Relaxed structures: Co3Cu

Films of Co3Cu with (111) faces were cut to different thicknesses. Each has the bulk's composition, and bare surfaces. The in-plane lattice was held at the bulk's, and all atoms relaxed.

The (111) surface of Co3Cu (Pm-3m), 4.1 Å film, spin-polarized, relaxed in PBE (VASP):
8
Lattice="5.0203 0 0 -2.5102 4.3477 0 0 0 15.0495" pbc="T T F"
Cu -1.255 3.623 6.372
Co 0.015 1.458 6.587
Co 2.495 1.458 6.587
Co 1.255 3.606 6.587
Co 1.255 0.742 8.462
Co 0.015 2.89 8.462
Co 2.495 2.89 8.462
Cu 3.765 0.725 8.677

The (111) surface of Co3Cu (Pm-3m), 6.1 Å film, spin-polarized, relaxed in PBE (VASP):
12
Lattice="5.0203 0 0 -2.5102 4.3477 0 0 0 17.0991" pbc="T T F"
Cu -1.255 3.623 6.443
Co 0.031 1.467 6.566
Co 2.48 1.467 6.566
Co 1.255 3.588 6.566
Co 1.255 0.725 8.55
Cu 3.765 0.725 8.55
Co 0 2.898 8.55
Co 2.51 2.898 8.55
Co -1.255 2.209 10.533
Co -2.48 4.33 10.533
Co -0.031 4.33 10.533
Cu 1.255 2.174 10.656

The (111) surface of Co3Cu (Pm-3m), 8.2 Å film, spin-polarized, relaxed in PBE (VASP):
16
Lattice="5.0203 0 0 -2.5102 4.3477 0 0 0 19.1486" pbc="T T F"
Cu -1.255 3.623 6.413
Co 0.029 1.466 6.575
Co 2.481 1.466 6.575
Co 1.255 3.59 6.575
Co 1.255 0.717 8.508
Co -0.006 2.902 8.508
Co 2.517 2.902 8.508
Cu 3.765 0.725 8.602
Cu 1.255 2.174 10.547
Co -1.255 2.181 10.641
Co -2.504 4.344 10.641
Co -0.006 4.344 10.641
Co -0.029 1.433 12.574
Co 2.539 1.433 12.574
Co 1.255 3.657 12.574
Cu -1.255 3.623 12.736
